Trigonal BaTiRuO6 from first principles

This crystal was built from BaTiRuO6 (P312) by rearranging the Ti and Ru atoms into a pattern of space group P-31m.

r2SCAN: meta-GGA DFT (VASP), gave the structure
SevenNet-0: machine-learned potential, relaxed for itself

Computing times, on virtual CPUs of a shared Intel Xeon server
Method | k-points | One run
r2SCAN (VASP) | 8×8×3 | not given
r2SCAN (GPAW) | 8×8×3 | 41 min on 8 CPUs
HSE06 (VASP) | 4×4×2 | not given
SevenNet-0 | n/a | under 1 s on 1 CPU
PBEsol+DMFT (w2dynamics) | 8×8×4 | not given
One run is the wall time to compute the 18-atom cell from scratch, at fixed geometry with those k-points, plus any analysis of its bands, orbitals and charges, which differs between methods. DMFT's k-points and times are for primitive cells, which can have fewer atoms, and one run covers its bands and all the iterations of its loop.

A machine-learned potential finds that this structure, once disturbed, distorts and gains at least 15 meV per atom. The density of states is a broadened average over interpolated bands, and can be 20% or more from the value at the Fermi level itself.

data_BaTiRuO6
_symmetry_space_group_name_H-M 'P-31m'
_symmetry_Int_Tables_number 162
_cell_length_a 5.264
_cell_length_b 5.264
_cell_length_c 11.08
_cell_angle_alpha 90
_cell_angle_beta 90
_cell_angle_gamma 120
loop_
_atom_site_label
_atom_site_fract_x
_atom_site_fract_y
_atom_site_fract_z
O1 0 0.408 0.1011
O2 0 0.3911 0.5922
Ti1 0.3333 0.6667 0
Ru1 0.3333 0.6667 0.5
Ba1 0 0 0.2254

Formation energy (eV/atom): r2SCAN gives −2.227, SevenNet-0 gives −2.063
Volume per atom (Å³): r2SCAN gives 14.77, SevenNet-0 gives 15.49
Bulk modulus (GPa): SevenNet-0 gives 69
Density of states within 0.4 eV of E_F (states/eV per atom): r2SCAN gives 0.77

It has no band gap in r2SCAN, and the states at the Fermi level are mainly O p and Ru d. Dynamical mean-field theory (PBEsol+DMFT in w2dynamics; U = 4.8 eV and J = 0.62 eV on Ru d; a static U of 8 eV on O p) describes the paramagnet at 600 K. Such results depend on U and J, and some true Mott insulators stay metals. The paramagnet is a Fermi liquid. It has a mass enhancement of 1.1 and no large unscreened d moment.

At 0 K, SevenNet-0 finds it unstable, with imaginary vibration in a supercell of 72 atoms (down to 36i cm⁻¹). In r2SCAN another ordering, of space group P312, lies 95 meV/atom lower.